Trigonal In3Ga3Sb5As from first principles

In3Ga3Sb5As was built from In3Ga3P5As (P3m1; itself made from InP by substitution) by replacing P by Sb.

r2SCAN: meta-GGA DFT (our DFT code), gave the structure
PBEsol: plane-wave DFT (our DFT code), relaxed for itself

Computing times, on virtual CPUs of a shared AMD EPYC server
Method | k-points | One run
r2SCAN (our DFT code) | 7×7×1 | 1.8 min on 1 CPU
PBEsol (our DFT code) | 7×7×1 | 47 s on 1 CPU
rSCAN (VASP) | 7×7×1 | not given
HSE12 (VASP) | 4×4×1 | not given
HSE06 (VASP) | 8×8×1 | not given
One run is the wall time to compute the 12-atom cell from scratch, at fixed geometry with those k-points, plus any analysis of its bands, orbitals and charges, which differs between methods. HSE06 (VASP) takes its exact exchange from every second k-point along each axis.

For the thermal conductivity, force constants were fitted to randomly displaced supercells, with k-meshes of their own, for the phonons' Boltzmann equation with three-phonon, four-phonon and isotope scattering. The crystal is perfect, ordered and at its 0 K volume, and conduction and scattering by electrons are left out. With r2SCAN or PBEsol, half of about 90 measured crystals came within a fifth and nine in ten within a factor of 2, not counting the softest and most anharmonic, for which no value is given. Where a gap was too narrow for Born charges, long-range dipole forces are left out, which in tests changed a value by up to about 10%. A random alloy can conduct several times less than an ordered one, and tens of times less if its masses differ widely. A learned potential lacks long-range dipole forces, and is typically 10 to 25% from DFT.

The crystal is trigonal (P3m1). Its primitive cell in extended XYZ format, in Å:
12
Lattice="4.4354 0 0 -2.2177 3.8412 0 0 0 21.7795" pbc="T T T"
Sb 0 0 2.491
Sb 0 2.561 6.376
Sb 0 0 13.759
Sb 0 2.561 17.266
Sb 2.218 1.28 20.773
Ga 0 0 21.617
Ga 0 2.561 14.606
Ga 2.218 1.28 18.112
As 2.218 1.28 10.087
In 0 2.561 3.562
In 2.218 1.28 7.449
In 0 0 10.913

At 0 K, r2SCAN finds no imaginary vibration at the zone centre.

Property | Method and value
Formation energy (eV/atom) | r2SCAN gives −0.239, PBEsol gives −0.097
Volume per atom (Å³) | r2SCAN gives 30.92, PBEsol gives 30.51
Mean lattice thermal conductivity at 300 K (W/(m K)) | r2SCAN gives 12.1, PBEsol gives 9.3
Bulk modulus (GPa) | PBEsol gives 48

It has no band gap in r2SCAN. It has none in HSE06 either. The hybrid HSE12 in the program VASP disagrees on the band gap, giving 0.27 eV.